Relaxed structures from a DFT study of Mo on Ge's site in GeSe2 (I-42d)

They can include metastable forms and reference structures, such as a clean host or a free molecule. Learned potentials proposed many of the starting structures, and made any amorphous part.

A periodic cell (Ge15MoSe32, charge +2), relaxed in r2SCAN+rVV10:
48
Lattice="-11.5864 0 0 0 -11.5864 0 -5.7932 -5.7932 9.6418" pbc="T T T"
Ge -5.791 -11.588 0.016
Mo -11.57 -0.012 0.014
Se -10.127 -4.34 1.149
Se -10.178 -10.11 1.195
Se -4.343 -10.145 1.205
Se -7.239 -7.252 1.201
Se -1.463 -7.27 1.158
Se -4.37 -4.341 1.205
Se -1.404 -1.451 1.219
Se -7.247 -1.437 1.201
Ge -5.788 -8.683 2.399
Ge -5.804 -2.891 2.406
Ge -11.649 -8.608 2.492
Ge -11.533 -3.01 2.473
Se -10.166 -13.059 3.637
Se -4.34 -13.018 3.59
Se -13.014 -10.142 3.647
Se -7.258 -10.121 3.593
Se -4.328 -7.249 3.601
Se -13.101 -4.379 3.57
Se -7.25 -4.332 3.613
Se -10.159 -7.211 3.65
Ge -8.671 -14.473 4.833
Ge -2.904 -14.462 4.789
Ge -8.679 -8.689 4.823
Ge -2.903 -8.694 4.819
Se -13.042 -13.054 6.021
Se -10.12 -10.131 6.023
Se -4.339 -10.116 6.049
Se -12.998 -7.268 6.033
Se -7.243 -7.205 6
Se -4.334 -4.367 5.969
Se -10.155 -4.313 6.038
Se -7.245 -13.056 6.064
Ge -14.38 -5.722 7.13
Ge -14.482 -11.599 7.226
Ge -8.69 -11.577 7.242
Ge -8.767 -5.841 7.176
Se -7.223 -15.978 8.447
Se -15.942 -13.049 8.416
Se -10.134 -13.014 8.441
Se -13.043 -10.151 8.425
Se -7.224 -10.13 8.428
Se -15.901 -7.183 8.447
Se -13.045 -15.918 8.473
Se -10.106 -7.258 8.484
Ge -11.6 -11.582 9.639
Ge -5.795 -11.597 9.607

A periodic cell (Ge15MoSe32), relaxed in r2SCAN+rVV10:
48
Lattice="-11.5864 0 0 0 -11.5864 0 -5.7932 -5.7932 9.6418" pbc="T T T"
Mo -11.576 -11.583 0.014
Ge -5.783 -11.573 0.04
Se -7.221 -7.254 1.201
Se -1.441 -7.203 1.188
Se -10.125 -4.345 1.164
Se -4.365 -4.332 1.207
Se -7.242 -1.428 1.233
Se -1.422 -1.429 1.242
Se -10.156 -10.173 1.262
Se -4.33 -10.15 1.257
Ge -5.774 -8.674 2.43
Ge -11.567 -8.596 2.441
Ge -11.588 -2.973 2.421
Ge -5.799 -2.888 2.427
Se -10.14 -13.085 3.601
Se -4.315 -13.045 3.609
Se -13.009 -10.084 3.624
Se -7.225 -10.102 3.644
Se -10.103 -7.165 3.648
Se -4.332 -7.23 3.632
Se -13.03 -4.392 3.649
Se -7.219 -4.339 3.649
Ge -8.693 -14.488 4.832
Ge -14.46 -8.672 4.831
Ge -8.691 -8.651 4.82
Ge -14.461 -2.908 4.812
Se -13.032 -13.017 6.002
Se -7.254 -13.03 6.022
Se -10.127 -10.122 6.008
Se -4.321 -10.125 6.031
Se -12.965 -7.248 5.983
Se -7.284 -7.206 6.046
Se -10.175 -4.301 6.027
Se -4.282 -4.349 6.035
Ge -14.482 -11.597 7.224
Ge -8.687 -11.562 7.22
Ge -14.382 -5.798 7.214
Ge -8.753 -5.764 7.238
Se -7.204 -15.935 8.436
Se -15.944 -13.044 8.41
Se -10.124 -13.005 8.434
Se -13.042 -10.154 8.436
Se -7.222 -10.123 8.411
Se -15.958 -7.195 8.382
Se -13.007 -15.92 8.476
Se -10.146 -7.23 8.471
Ge -11.587 -11.582 9.64
Ge -5.784 -11.578 9.611

A periodic cell (Ge15MoSe32, atomic moments summing to 1.7 μB), relaxed in r2SCAN+rVV10:
48
Lattice="-11.5864 0 0 0 -11.5864 0 -5.7932 -5.7932 9.6418" pbc="T T T"
Ge -5.793 -11.582 0.015
Ge -5.799 -5.793 0.004
Mo -11.587 -0.01 0.004
Se -10.117 -10.073 1.18
Se -4.345 -10.149 1.228
Se -7.237 -7.252 1.204
Se -1.433 -7.234 1.207
Se -10.162 -4.358 1.2
Se -4.357 -4.336 1.195
Se -1.48 -1.522 1.182
Se -7.241 -1.442 1.21
Ge -5.789 -8.688 2.413
Ge -11.557 -8.645 2.431
Ge -11.623 -2.951 2.426
Ge -5.794 -2.889 2.407
Se -10.156 -13.054 3.566
Se -4.335 -13.052 3.619
Se -13.004 -10.128 3.594
Se -7.241 -10.104 3.642
Se -4.324 -7.259 3.607
Se -13.056 -4.388 3.647
Se -7.239 -4.323 3.615
Se -10.132 -7.209 3.658
Ge -8.707 -14.468 4.802
Ge -14.452 -8.697 4.807
Ge -8.684 -8.661 4.845
Ge -2.905 -2.918 4.827
Se -13.045 -13.051 6.026
Se -7.258 -13.045 6.019
Se -10.128 -10.132 6.024
Se -4.317 -10.138 6.007
Se -12.994 -7.25 5.991
Se -4.335 -4.361 6.047
Se -10.176 -4.313 5.984
Se -7.254 -7.208 6.055
Ge -14.481 -11.596 7.224
Ge -8.69 -11.585 7.222
Ge -14.432 -5.811 7.2
Ge -8.736 -5.748 7.203
Se -13.02 -15.944 8.432
Se -15.943 -13.04 8.409
Se -10.135 -13.016 8.44
Se -13.044 -10.154 8.44
Se -7.236 -10.148 8.42
Se -15.861 -7.253 8.441
Se -10.146 -7.211 8.425
Se -7.306 -15.911 8.474
Ge -5.794 -11.594 9.621

A periodic cell (Ge15MoSe32, charge -2), relaxed in r2SCAN+rVV10:
48
Lattice="-11.5864 0 0 0 -11.5864 0 -5.7932 -5.7932 9.6418" pbc="T T T"
Ge -11.55 -5.828 0.018
Ge -5.816 -11.601 0.063
Mo -11.497 -0.22 0.315
Se -1.743 -1.756 0.744
Se -4.288 -4.325 1.126
Se -10.029 -9.963 1.234
Se -7.18 -7.251 1.233
Se -4.345 -10.19 1.291
Se -1.433 -7.189 1.266
Se -10.237 -4.349 1.299
Se -7.213 -1.466 1.322
Ge -11.951 -2.959 2.246
Ge -11.488 -8.585 2.449
Ge -5.736 -2.968 2.443
Ge -5.75 -8.681 2.468
Se -10.793 -12.498 2.645
Se -4.216 -13.102 3.579
Se -12.95 -10.092 3.633
Se -4.279 -7.227 3.619
Se -7.171 -10.083 3.728
Se -10.112 -7.163 3.784
Se -13.016 -4.431 3.813
Se -7.05 -4.36 3.753
Ge -8.801 -2.739 4.5
Ge -14.417 -8.671 4.828
Ge -8.656 -8.641 4.914
Ge -14.5 -2.973 4.902
Se -10.048 -4.309 5.949
Se -10.046 -10.254 5.99
Se -4.283 -10.15 6.012
Se -12.985 -7.234 6.039
Se -7.201 -13.24 6.074
Se -13.02 -13.093 6.071
Se -4.366 -4.372 6.137
Se -7.265 -7.26 6.217
Ge -8.573 -11.72 7.163
Ge -14.442 -11.596 7.239
Ge -14.444 -5.815 7.289
Ge -8.691 -5.643 7.322
Se -10.124 -13.061 8.405
Se -7.187 -10.237 8.386
Se -10.261 -7.178 8.351
Se -13.058 -15.93 8.541
Se -15.861 -13.045 8.467
Se -13.017 -10.169 8.483
Se -15.879 -7.279 8.503
Se -7.156 -16.057 8.792
Ge -11.522 -11.613 9.638

A periodic cell (Ge15MoSe32, charge -2, atomic moments summing to 1.7 μB), relaxed in r2SCAN+rVV10:
48
Lattice="-11.5864 0 0 0 -11.5864 0 -5.7932 -5.7932 9.6418" pbc="T T T"
Ge -5.814 -11.613 0.068
Ge -11.543 -5.828 0.054
Mo -11.49 -0.261 0.395
Se -1.804 -1.848 0.705
Se -10.08 -9.779 0.973
Se -4.287 -4.338 1.146
Se -7.178 -7.246 1.189
Se -4.336 -10.185 1.264
Se -1.413 -7.197 1.316
Se -7.199 -1.477 1.342
Se -10.264 -4.326 1.353
Ge -11.961 -2.865 2.247
Ge -11.489 -8.655 2.446
Ge -5.771 -8.691 2.429
Ge -5.73 -2.982 2.469
Se -10.771 -12.463 2.706
Se -4.249 -13.069 3.602
Se -12.975 -10.128 3.639
Se -4.334 -7.235 3.616
Se -7.219 -10.103 3.659
Se -10.149 -7.207 3.781
Se -12.982 -4.353 3.813
Se -7.043 -4.4 3.753
Ge -8.773 -2.767 4.515
Ge -14.432 -8.661 4.798
Ge -14.509 -14.519 4.905
Ge -8.663 -8.673 4.894
Se -10.021 -10.28 6.011
Se -4.295 -10.107 6.007
Se -13.002 -7.198 5.985
Se -9.97 -4.341 6.001
Se -7.187 -13.253 6.075
Se -13.058 -13.054 6.099
Se -7.26 -7.297 6.195
Se -4.339 -4.356 6.158
Ge -8.55 -11.752 7.187
Ge -14.454 -11.524 7.263
Ge -14.438 -5.82 7.308
Ge -8.679 -5.727 7.356
Se -10.115 -13.079 8.421
Se -7.171 -10.255 8.395
Se -10.287 -7.223 8.363
Se -13.049 -15.933 8.541
Se -15.799 -13.008 8.516
Se -12.978 -10.113 8.47
Se -15.86 -7.274 8.527
Se -7.163 -16.095 8.708
Ge -11.515 -11.596 9.622

A periodic cell (Ge15MoSe32, charge -4), relaxed in r2SCAN+rVV10:
48
Lattice="-11.5864 0 0 0 -11.5864 0 -5.7932 -5.7932 9.6418" pbc="T T T"
Ge -11.532 -5.707 0.194
Mo -11.494 -0.366 0.481
Se -10.202 -9.673 0.73
Se -1.825 -1.734 0.967
Se -7.164 -7.273 1.149
Se -4.276 -4.346 1.134
Se -4.313 -10.207 1.177
Se -7.164 -1.499 1.233
Se -1.435 -7.119 1.379
Se -10.358 -4.269 1.604
Ge -11.477 -8.659 2.371
Ge -5.742 -8.735 2.369
Ge -5.725 -2.963 2.438
Se -10.556 -12.332 2.607
Ge -12.061 -2.787 2.669
Se -12.946 -10.227 3.467
Se -4.314 -13.078 3.64
Se -7.229 -10.152 3.563
Se -4.296 -7.295 3.563
Se -10.057 -7.231 3.686
Se -7.063 -4.364 3.709
Se -13.384 -4.568 3.933
Ge -8.721 -14.278 4.564
Ge -14.336 -8.751 4.701
Ge -8.605 -8.684 4.834
Ge -3.102 -14.591 5.041
Se -4.284 -10.11 5.929
Se -12.839 -7.479 5.885
Se -9.962 -10.236 6.025
Se -9.941 -4.312 5.984
Se -7.098 -13.165 6.139
Se -13.117 -13.051 6.053
Se -7.195 -7.283 6.098
Se -4.529 -4.135 6.485
Ge -8.48 -11.672 7.228
Ge -14.457 -11.483 7.235
Ge -14.548 -6.01 7.173
Ge -8.62 -5.722 7.31
Se -10.215 -7.253 8.294
Se -13.081 -16.044 8.432
Se -10.069 -13.022 8.407
Se -12.919 -10.093 8.406
Se -7.15 -10.156 8.471
Se -15.793 -12.879 8.594
Se -7.113 -16.14 8.685
Se -15.957 -7.4 8.698
Ge -11.518 -11.588 9.609
Ge -11.59 -5.828 9.582

A periodic cell (Ge15MoSe32, charge -4, atomic moments summing to 1.6 μB), relaxed in r2SCAN+rVV10:
48
Lattice="-11.5864 0 0 0 -11.5864 0 -5.7932 -5.7932 9.6418" pbc="T T T"
Ge -5.818 -5.862 0.006
Ge -11.472 -5.665 0.072
Ge -5.694 -0.066 0.073
Mo -11.437 -11.889 0.511
Se -10.235 -9.585 0.687
Se -1.692 -1.818 0.986
Se -4.338 -4.37 1.11
Se -7.207 -7.333 1.186
Se -4.345 -10.209 1.327
Se -1.405 -7.046 1.251
Se -7.162 -1.53 1.263
Se -10.235 -4.258 1.467
Ge -11.491 -8.546 2.337
Ge -5.755 -3.019 2.466
Se -10.506 -12.221 2.698
Ge -5.8 -8.723 2.66
Ge -11.878 -2.801 2.682
Se -7.649 -10.291 3.364
Se -4.072 -6.978 3.472
Se -12.921 -10.024 3.571
Se -4.319 -13.157 3.679
Se -13.381 -4.647 3.687
Se -10.172 -7.205 3.787
Se -7.085 -4.398 3.773
Ge -8.776 -14.332 4.598
Ge -14.375 -8.499 4.706
Ge -8.74 -8.804 4.805
Ge -2.985 -3.093 4.928
Se -4.255 -10.035 5.821
Se -13.062 -13.092 5.942
Se -7.235 -7.402 6.013
Se -9.955 -4.394 6.021
Se -10.089 -10.253 6.13
Se -12.953 -7.283 6.146
Se -7.173 -13.212 6.155
Se -4.38 -4.319 6.398
Ge -14.444 -11.494 7.09
Ge -8.547 -11.693 7.244
Ge -8.605 -5.843 7.296
Ge -14.441 -5.877 7.366
Se -15.83 -12.882 8.382
Se -12.958 -10.149 8.369
Se -7.196 -10.148 8.436
Se -10.183 -7.311 8.355
Se -10.091 -13.046 8.47
Se -12.987 -16.014 8.556
Se -15.825 -7.319 8.63
Se -7.116 -16.226 8.666

A periodic cell (Ge15MoSe32, charge -3, atomic moments summing to 0.8 μB), relaxed in r2SCAN+rVV10:
48
Lattice="-11.5864 0 0 0 -11.5864 0 -5.7932 -5.7932 9.6418" pbc="T T T"
Ge -5.812 -11.606 0.055
Ge -11.546 -5.827 0.062
Mo -11.522 -0.259 0.412
Se -1.821 -1.808 0.745
Se -10.031 -9.808 1.038
Se -4.264 -4.327 1.127
Se -7.18 -7.252 1.195
Se -4.322 -10.189 1.263
Se -1.441 -7.183 1.301
Se -7.194 -1.476 1.337
Se -10.275 -4.327 1.351
Ge -12.002 -2.882 2.268
Ge -5.763 -8.701 2.427
Ge -11.47 -8.636 2.407
Ge -5.725 -2.987 2.456
Se -10.769 -12.485 2.676
Se -4.259 -13.11 3.636
Se -12.966 -10.13 3.586
Se -4.328 -7.247 3.621
Se -7.192 -10.099 3.688
Se -7.05 -4.401 3.723
Se -10.135 -7.202 3.792
Se -13.011 -4.401 3.874
Ge -8.756 -2.741 4.512
Ge -14.41 -8.684 4.78
Ge -8.658 -8.666 4.902
Ge -14.519 -2.98 4.952
Se -10.023 -10.285 6.008
Se -4.292 -10.122 5.994
Se -12.98 -7.256 5.966
Se -9.987 -4.298 5.981
Se -7.153 -13.239 6.091
Se -13.053 -13.058 6.094
Se -7.253 -7.287 6.186
Se -4.358 -4.352 6.231
Ge -8.532 -11.74 7.179
Ge -14.464 -11.548 7.258
Ge -14.454 -5.891 7.335
Ge -8.664 -5.673 7.334
Se -10.274 -7.191 8.338
Se -10.106 -13.058 8.417
Se -7.158 -10.243 8.39
Se -13.051 -15.942 8.538
Se -15.792 -13.019 8.543
Se -12.98 -10.143 8.473
Se -15.903 -7.283 8.633
Se -7.167 -16.103 8.759
Ge -11.508 -11.601 9.641

A periodic cell (Ge15MoSe32, charge -3, atomic moments summing to 2.5 μB), relaxed in r2SCAN+rVV10:
48
Lattice="-11.5864 0 0 0 -11.5864 0 -5.7932 -5.7932 9.6418" pbc="T T T"
Ge -5.808 -0.062 0.033
Ge -11.551 -5.813 0.087
Mo -11.592 -11.772 0.475
Se -1.861 -1.851 0.779
Se -10.074 -9.758 0.989
Se -4.266 -4.35 1.126
Se -4.333 -10.208 1.237
Se -7.158 -7.269 1.163
Se -1.429 -7.189 1.334
Se -7.179 -1.52 1.32
Se -10.283 -4.305 1.38
Ge -11.96 -2.809 2.296
Ge -5.762 -8.717 2.415
Ge -11.481 -8.645 2.446
Ge -5.707 -3.007 2.475
Se -10.721 -12.479 2.794
Se -4.265 -13.092 3.642
Se -12.945 -10.147 3.643
Se -7.228 -10.128 3.628
Se -4.33 -7.255 3.604
Se -10.158 -7.209 3.811
Se -6.972 -4.457 3.76
Se -12.992 -4.343 3.839
Ge -8.715 -2.794 4.485
Ge -14.431 -8.687 4.788
Ge -8.651 -8.685 4.882
Ge -14.515 -14.536 4.953
Se -10.009 -10.275 6.019
Se -4.303 -10.11 6.017
Se -13.058 -7.192 5.997
Se -9.986 -4.351 5.961
Se -7.142 -13.203 6.058
Se -13.062 -13.034 6.115
Se -7.251 -7.307 6.171
Se -4.365 -4.327 6.234
Ge -8.524 -11.747 7.18
Ge -14.463 -11.517 7.282
Ge -8.681 -5.713 7.3
Ge -14.519 -5.868 7.361
Se -10.093 -13.082 8.411
Se -7.167 -10.244 8.408
Se -10.25 -7.25 8.352
Se -7.143 -16.076 8.531
Se -13.049 -15.971 8.522
Se -12.97 -10.107 8.476
Se -15.792 -12.992 8.564
Se -15.873 -7.274 8.62
Ge -11.502 -11.602 9.609

A periodic cell (Ge15MoSe32, charge -1, atomic moments summing to 0.9 μB), relaxed in r2SCAN+rVV10:
48
Lattice="-11.5864 0 0 0 -11.5864 0 -5.7932 -5.7932 9.6418" pbc="T T T"
Ge -11.542 -5.827 0.031
Ge -5.731 -5.808 0.007
Ge -5.815 -11.601 0.068
Mo -11.49 -0.226 0.299
Se -1.712 -1.782 0.719
Se -10.078 -9.906 1.125
Se -7.182 -7.241 1.237
Se -4.298 -4.332 1.169
Se -4.337 -10.174 1.261
Se -1.415 -7.229 1.262
Se -10.221 -4.346 1.313
Se -7.21 -1.468 1.318
Ge -11.894 -2.927 2.262
Ge -5.76 -8.69 2.454
Ge -11.518 -8.619 2.481
Ge -5.744 -2.957 2.465
Se -10.756 -12.469 2.639
Se -4.229 -13.059 3.575
Se -4.309 -7.238 3.635
Se -12.96 -10.122 3.657
Se -7.199 -10.097 3.695
Se -10.14 -7.194 3.775
Se -13.012 -4.392 3.764
Se -7.079 -4.345 3.763
Ge -8.797 -14.299 4.531
Ge -14.435 -8.674 4.83
Ge -8.668 -8.675 4.904
Ge -14.499 -2.932 4.873
Se -10.048 -10.266 6.013
Se -4.284 -10.155 6.017
Se -13.005 -7.22 6.046
Se -10.003 -4.32 5.982
Se -7.215 -13.248 6.114
Se -13.024 -13.095 6.086
Se -4.35 -4.372 6.097
Se -7.254 -7.282 6.181
Ge -8.578 -11.717 7.207
Ge -14.433 -11.581 7.255
Ge -14.438 -5.782 7.276
Ge -8.698 -5.724 7.303
Se -10.12 -13.065 8.438
Se -7.181 -10.225 8.416
Se -10.242 -7.209 8.393
Se -13.063 -15.924 8.544
Se -15.848 -13.036 8.48
Se -13.006 -10.15 8.485
Se -15.854 -7.277 8.481
Se -7.183 -16.086 8.715

A periodic cell (Ge15MoSe32, charge +1, atomic moments summing to 0.9 μB), relaxed in r2SCAN+rVV10:
48
Lattice="-11.5864 0 0 0 -11.5864 0 -5.7932 -5.7932 9.6418" pbc="T T T"
Ge -5.796 -11.579 0.024
Mo -11.583 -0.011 0.004
Se -4.339 -10.148 1.222
Se -7.226 -7.253 1.202
Se -1.445 -7.242 1.163
Se -10.134 -4.352 1.159
Se -4.375 -4.336 1.204
Se -1.414 -1.455 1.243
Se -7.252 -1.435 1.21
Se -10.177 -10.161 1.26
Ge -5.78 -8.683 2.414
Ge -5.807 -2.886 2.412
Ge -11.619 -8.612 2.465
Ge -11.555 -2.991 2.451
Se -10.156 -13.067 3.624
Se -4.332 -13.029 3.595
Se -13.015 -10.119 3.639
Se -7.238 -10.118 3.618
Se -10.13 -7.203 3.628
Se -4.336 -7.237 3.616
Se -13.07 -4.389 3.601
Se -7.232 -4.339 3.629
Ge -8.682 -14.484 4.827
Ge -14.483 -8.682 4.824
Ge -8.695 -8.685 4.811
Ge -2.893 -2.89 4.79
Se -13.042 -13.039 6.009
Se -7.257 -13.048 6.047
Se -10.128 -10.139 6.014
Se -4.327 -10.135 6.031
Se -13.002 -7.262 6.024
Se -7.274 -7.214 6.009
Se -4.317 -4.36 5.988
Se -10.165 -4.31 6.027
Ge -14.484 -11.605 7.229
Ge -8.689 -11.571 7.238
Ge -14.397 -5.752 7.174
Ge -8.771 -5.817 7.195
Se -7.223 -15.965 8.41
Se -15.942 -13.061 8.413
Se -10.13 -13.016 8.439
Se -13.046 -10.153 8.427
Se -7.223 -10.122 8.419
Se -15.941 -7.197 8.375
Se -13.033 -15.916 8.468
Se -10.139 -7.245 8.476
Ge -11.595 -11.583 9.635
Ge -5.787 -11.592 9.597

A periodic cell (Ge15MoSe32, charge -3, atomic moments summing to 0.9 μB), relaxed in r2SCAN+rVV10:
48
Lattice="-11.5864 0 0 0 -11.5864 0 -5.7932 -5.7932 9.6418" pbc="T T T"
Ge -5.78 -5.691 0.027
Se -10.08 -10.13 0.929
Se -1.283 -1.345 0.905
Se -4.362 -9.991 1.067
Se -7.269 -7.177 1.147
Se -1.425 -7.227 1.12
Se -10.177 -4.457 1.266
Se -4.31 -4.313 1.273
Se -7.108 -1.356 1.29
Ge -11.472 -8.661 2.313
Ge -5.878 -8.689 2.349
Ge -11.69 -2.85 2.295
Ge -5.631 -2.743 2.516
Se -10.091 -13.023 3.442
Se -13.059 -10.135 3.408
Se -4.364 -7.283 3.512
Se -4.153 -12.94 3.635
Se -7.324 -10.095 3.61
Se -7.141 -4.218 3.646
Se -10.146 -7.145 3.695
Se -13.026 -4.15 3.688
Ge -2.852 -8.724 4.668
Ge -8.732 -14.427 4.764
Ge -8.706 -8.592 4.84
Ge -14.544 -14.49 5.212
Se -13.025 -7.161 5.696
Se -12.917 -12.734 5.929
Se -10.191 -4.309 5.897
Se -7.291 -12.989 5.993
Se -10.149 -10.098 5.998
Se -4.295 -10.018 6.029
Se -7.235 -7.175 6.045
Se -4.887 -4.979 6.876
Ge -14.381 -11.453 7.197
Ge -8.699 -11.523 7.21
Ge -8.732 -5.678 7.212
Ge -14.5 -6.194 7.347
Se -13.058 -16.076 8.282
Se -15.889 -12.946 8.296
Se -10.221 -7.226 8.277
Se -7.203 -10.095 8.371
Se -10.108 -12.939 8.483
Se -13.043 -10.01 8.547
Se -7.585 -15.835 8.626
Se -15.531 -7.629 8.871
Mo -5.533 -5.731 9.174
Ge -5.784 -11.58 9.581
Ge -11.544 -5.76 9.572

A periodic cell (Ge15MoSe32, charge -3, atomic moments summing to 2.5 μB), relaxed in r2SCAN+rVV10:
48
Lattice="-11.5864 0 0 0 -11.5864 0 -5.7932 -5.7932 9.6418" pbc="T T T"
Ge -5.775 -5.691 0.043
Se -10.125 -10.054 0.958
Se -4.386 -10 1.075
Se -1.396 -7.232 1.106
Se -1.319 -1.31 1.053
Se -7.266 -7.17 1.176
Se -10.208 -4.432 1.258
Se -4.291 -4.313 1.276
Se -7.081 -1.391 1.273
Ge -11.511 -8.728 2.264
Ge -11.721 -2.846 2.336
Ge -5.882 -8.692 2.367
Ge -5.601 -2.744 2.533
Se -10.083 -13.008 3.407
Se -13.053 -10.157 3.397
Se -4.342 -7.27 3.488
Se -7.294 -10.103 3.646
Se -10.191 -7.273 3.625
Se -7.137 -4.227 3.615
Se -4.174 -12.944 3.712
Se -13.031 -4.161 3.737
Ge -2.83 -8.695 4.659
Ge -8.732 -2.843 4.715
Ge -8.707 -8.633 4.881
Ge -14.488 -14.449 5.294
Se -13.035 -7.149 5.762
Se -10.19 -4.352 5.808
Se -12.86 -12.651 5.922
Se -7.31 -13.019 5.993
Se -10.172 -10.152 6.006
Se -4.251 -10.021 5.996
Se -7.218 -7.119 6.019
Se -4.883 -4.953 6.739
Ge -8.707 -11.551 7.225
Ge -14.348 -11.429 7.214
Ge -8.732 -5.645 7.183
Ge -14.556 -6.159 7.339
Se -13.079 -16.068 8.269
Se -15.848 -12.963 8.278
Se -10.182 -7.204 8.275
Se -7.198 -10.106 8.363
Se -10.097 -12.961 8.527
Se -7.626 -15.808 8.628
Se -13.051 -9.988 8.606
Se -15.498 -7.617 8.883
Mo -5.631 -5.774 9.096
Ge -5.75 -11.588 9.548
Ge -11.555 -5.761 9.554

A periodic cell (Ge15MoSe32, charge -2, atomic moments summing to 1.7 μB), relaxed in r2SCAN+rVV10:
48
Lattice="-11.5864 0 0 0 -11.5864 0 -5.7932 -5.7932 9.6418" pbc="T T T"
Ge -5.777 -5.691 0.031
Se -1.287 -1.341 0.931
Se -10.13 -10.057 1.054
Se -4.363 -9.987 1.095
Se -1.444 -7.225 1.076
Se -7.261 -7.172 1.168
Se -10.162 -4.471 1.238
Se -4.301 -4.312 1.263
Se -7.094 -1.367 1.278
Ge -11.577 -8.647 2.301
Ge -11.66 -2.869 2.277
Ge -5.865 -8.67 2.367
Ge -5.617 -2.744 2.51
Se -10.079 -13.029 3.41
Se -13.03 -10.136 3.456
Se -4.335 -7.261 3.521
Se -4.141 -12.945 3.636
Se -7.296 -10.094 3.625
Se -10.201 -7.218 3.627
Se -7.119 -4.226 3.635
Se -13.019 -4.153 3.656
Ge -2.85 -8.696 4.704
Ge -8.723 -2.852 4.732
Ge -8.729 -8.634 4.825
Ge -14.548 -14.508 5.186
Se -13.031 -7.139 5.778
Se -10.191 -4.34 5.841
Se -12.926 -12.756 5.899
Se -7.305 -13.013 5.995
Se -10.161 -10.117 6.006
Se -4.28 -10.014 6.032
Se -7.266 -7.168 5.993
Se -4.894 -4.969 6.892
Ge -14.369 -11.473 7.189
Ge -8.703 -11.536 7.212
Ge -8.744 -5.68 7.176
Ge -14.497 -6.147 7.381
Se -13.048 -16.044 8.292
Se -15.883 -12.97 8.273
Se -7.188 -10.1 8.347
Se -10.19 -7.207 8.301
Se -10.113 -12.948 8.485
Se -13.04 -10.025 8.535
Se -7.612 -15.856 8.639
Se -15.498 -7.566 8.943
Mo -5.554 -5.698 9.196
Ge -5.763 -11.584 9.541
Ge -11.538 -17.335 9.582

A periodic cell (Ge15MoSe32, charge -2), relaxed in r2SCAN+rVV10:
48
Lattice="-11.5864 0 0 0 -11.5864 0 -5.7932 -5.7932 9.6418" pbc="T T T"
Ge -5.779 -5.685 0.012
Se -1.295 -1.337 0.899
Se -10.094 -10.053 1.089
Se -4.318 -10.017 1.089
Se -7.243 -7.19 1.137
Se -1.439 -7.246 1.093
Se -4.314 -4.301 1.245
Se -10.171 -4.451 1.254
Se -7.141 -1.352 1.276
Ge -5.811 -8.655 2.339
Ge -11.563 -8.648 2.34
Ge -11.702 -2.886 2.318
Ge -5.657 -2.746 2.483
Se -10.098 -13.051 3.439
Se -13.017 -10.131 3.506
Se -4.312 -7.248 3.522
Se -4.142 -12.954 3.573
Se -7.232 -10.075 3.607
Se -10.14 -7.197 3.593
Se -13.045 -4.202 3.688
Se -7.11 -4.225 3.663
Ge -2.847 -8.687 4.728
Ge -8.724 -14.442 4.758
Ge -8.692 -8.622 4.797
Ge -14.611 -14.532 5.159
Se -12.986 -7.151 5.749
Se -12.975 -12.795 5.883
Se -10.206 -4.329 5.868
Se -7.284 -12.982 5.967
Se -10.138 -10.092 5.974
Se -4.302 -10.002 6.043
Se -7.271 -7.163 6.007
Se -4.887 -4.954 7.005
Ge -14.397 -11.485 7.171
Ge -8.689 -11.52 7.183
Ge -8.795 -5.724 7.187
Ge -14.446 -6.136 7.374
Se -13.037 -16.03 8.335
Se -15.895 -12.97 8.286
Se -10.23 -7.249 8.324
Se -10.128 -12.924 8.433
Se -7.193 -10.112 8.374
Se -7.511 -15.855 8.47
Se -13.044 -10.038 8.495
Se -15.616 -7.507 8.91
Mo -17.159 -5.691 9.309
Ge -11.539 -17.341 9.602
Ge -5.761 -11.591 9.571
